Relaxed structures: BaAg2SnS2Se2

Films of BaAg2SnS2Se2 with (100) faces were cut to different thicknesses. Each has the bulk's composition, and bare surfaces. Indices refer to the conventional cell of the ordered crystal (C2). The in-plane lattice was held at the bulk's, and all atoms relaxed.

The (100) surface of BaAg2SnS2Se2 (C2), 4.1 Å film, relaxed in HSE06:
8
Lattice="7.4536 0 0 0 6.9996 0 0 0 15.9718" pbc="T T F"
Se 2.273 1.566 6.549
Ag 3.74 3.613 6.528
S 5.207 5.523 6.736
Sn 3.774 0.049 7.986
Ba 7.383 3.549 7.986
S 5.207 1.575 9.236
Ag 3.74 3.485 9.444
Se 2.273 5.532 9.422

The (100) surface of BaAg2SnS2Se2 (C2), 4.1 Å film, relaxed in PBEsol:
8
Lattice="7.244 0 0 0 6.915 0 0 0 15.9718" pbc="T T F"
Se 2.188 1.562 6.506
Ag 3.637 3.571 6.581
S 5.08 5.45 6.692
Sn 3.661 0.048 7.986
Ba 7.178 3.506 7.986
S 5.08 1.561 9.28
Ag 3.637 3.441 9.391
Se 2.188 5.45 9.466

The (100) surface of BaAg2SnS2Se2 (C2), 4.1 Å film, relaxed in r2SCAN:
8
Lattice="7.3895 0 0 0 7.0055 0 0 0 15.9718" pbc="T T F"
Se 2.248 1.568 6.531
Ag 3.709 3.614 6.568
S 5.165 5.53 6.717
Sn 3.738 0.049 7.986
Ba 7.324 3.552 7.986
S 5.165 1.573 9.254
Ag 3.709 3.489 9.404
Se 2.248 5.535 9.441

The (100) surface of BaAg2SnS2Se2 (C2), 8.2 Å film, relaxed in HSE06:
16
Lattice="7.4536 0 0 0 6.9996 0 0 0 20.0778" pbc="T T F"
Se 2.336 1.661 6.392
Ag 3.802 3.668 6.546
S 5.275 5.55 6.63
Sn 3.796 0.086 7.73
Ba 7.381 3.514 8.212
Se 2.248 5.695 9.226
S 5.112 1.453 9.271
Ag 3.647 3.497 9.661
Ag 7.374 0.15 10.417
S 1.385 2.194 10.807
Se 5.974 4.951 10.852
Ba 3.654 0.132 11.866
Sn 0.069 3.56 12.347
S 1.548 5.096 13.448
Ag 0.075 6.978 13.531
Se 6.063 1.986 13.686

The (100) surface of BaAg2SnS2Se2 (C2), 8.2 Å film, relaxed in PBEsol:
16
Lattice="7.244 0 0 0 6.915 0 0 0 20.0778" pbc="T T F"
Se 2.251 1.665 6.421
S 5.165 5.457 6.669
Ag 3.693 3.623 6.759
Sn 3.688 0.08 7.783
Ba 7.181 3.45 8.192
S 5.02 1.446 9.325
Se 2.125 5.624 9.289
Ag 3.527 3.44 9.71
Ag 7.149 0.162 10.367
S 1.398 2.157 10.753
Se 5.747 4.894 10.789
Ba 3.559 0.152 11.886
Sn 0.066 3.522 12.295
Ag 0.071 6.894 13.318
S 1.543 5.06 13.409
Se 5.873 1.938 13.656

The (100) surface of BaAg2SnS2Se2 (C2), 8.2 Å film, relaxed in r2SCAN:
16
Lattice="7.3895 0 0 0 7.0055 0 0 0 20.0778" pbc="T T F"
Se 2.318 1.674 6.405
S 5.24 5.555 6.648
Ag 3.769 3.675 6.675
Sn 3.762 0.088 7.758
Ba 7.32 3.506 8.176
Se 2.199 5.704 9.245
S 5.091 1.455 9.295
Ag 3.609 3.499 9.655
Ag 7.304 0.15 10.422
S 1.397 2.194 10.783
Se 5.893 4.951 10.833
Ba 3.625 0.143 11.902
Sn 0.067 3.561 12.32
S 1.545 5.1 13.429
Ag 0.074 6.981 13.403
Se 6.013 1.976 13.673

The (100) surface of BaAg2SnS2Se2 (C2), 12.3 Å film, relaxed in HSE06:
24
Lattice="7.4536 0 0 0 6.9996 0 0 0 24.1838" pbc="T T F"
Se 2.363 1.663 6.369
Ag 3.812 3.688 6.486
S 5.27 5.582 6.584
Sn 3.818 0.106 7.749
Ba 7.4 3.537 8.081
Se 2.283 5.706 9.247
S 5.134 1.493 9.26
Ag 3.67 3.51 9.532
Ag 7.39 0.212 10.398
S 1.415 2.199 10.69
Se 5.997 5.047 10.684
Ba 3.634 0.098 12.092
Sn 0.052 3.598 12.092
Se 5.997 2.148 13.5
S 1.415 4.997 13.494
Ag 7.39 6.983 13.785
Ag 3.67 3.685 14.652
Se 2.283 1.489 14.937
S 5.134 5.702 14.924
Ba 7.4 3.658 16.103
Sn 3.818 0.089 16.435
S 5.27 1.613 17.6
Ag 3.812 3.507 17.698
Se 2.363 5.532 17.815

The (100) surface of BaAg2SnS2Se2 (C2), 12.3 Å film, relaxed in PBEsol:
24
Lattice="7.244 0 0 0 6.915 0 0 0 24.1838" pbc="T T F"
Se 2.299 1.654 6.43
Ag 3.721 3.638 6.706
S 5.174 5.49 6.667
Sn 3.715 0.089 7.85
Ba 7.196 3.441 8.12
Se 2.149 5.613 9.337
S 5.02 1.48 9.39
Ag 3.549 3.456 9.606
Ag 7.159 0.218 10.566
S 1.428 2.144 10.692
Se 5.778 4.985 10.662
Ba 3.529 0.097 12.092
Sn 0.053 3.554 12.092
Se 5.778 2.123 13.522
S 1.428 4.964 13.492
Ag 7.159 6.89 13.617
Ag 3.549 3.652 14.578
Se 2.149 1.495 14.847
S 5.02 5.628 14.794
Ba 7.196 3.667 16.063
Sn 3.715 0.104 16.334
S 5.174 1.618 17.516
Ag 3.721 3.47 17.478
Se 2.299 5.454 17.754

The (100) surface of BaAg2SnS2Se2 (C2), 12.3 Å film, relaxed in r2SCAN:
24
Lattice="7.3895 0 0 0 7.0055 0 0 0 24.1838" pbc="T T F"
Se 2.354 1.669 6.385
Ag 3.786 3.691 6.606
S 5.241 5.586 6.612
Sn 3.785 0.103 7.787
Ba 7.337 3.512 8.065
S 5.099 1.492 9.311
Se 2.228 5.701 9.264
Ag 3.632 3.512 9.539
Ag 7.325 0.207 10.531
S 1.422 2.193 10.694
Se 5.926 5.047 10.677
Ba 3.602 0.098 12.092
Sn 0.05 3.601 12.092
Se 5.926 2.154 13.507
S 1.422 5.008 13.49
Ag 7.325 6.994 13.653
Ag 3.632 3.689 14.645
Se 2.228 1.5 14.92
S 5.099 5.709 14.872
Ba 7.337 3.689 16.118
Sn 3.785 0.093 16.397
S 5.241 1.615 17.572
Ag 3.786 3.51 17.578
Se 2.354 5.533 17.799
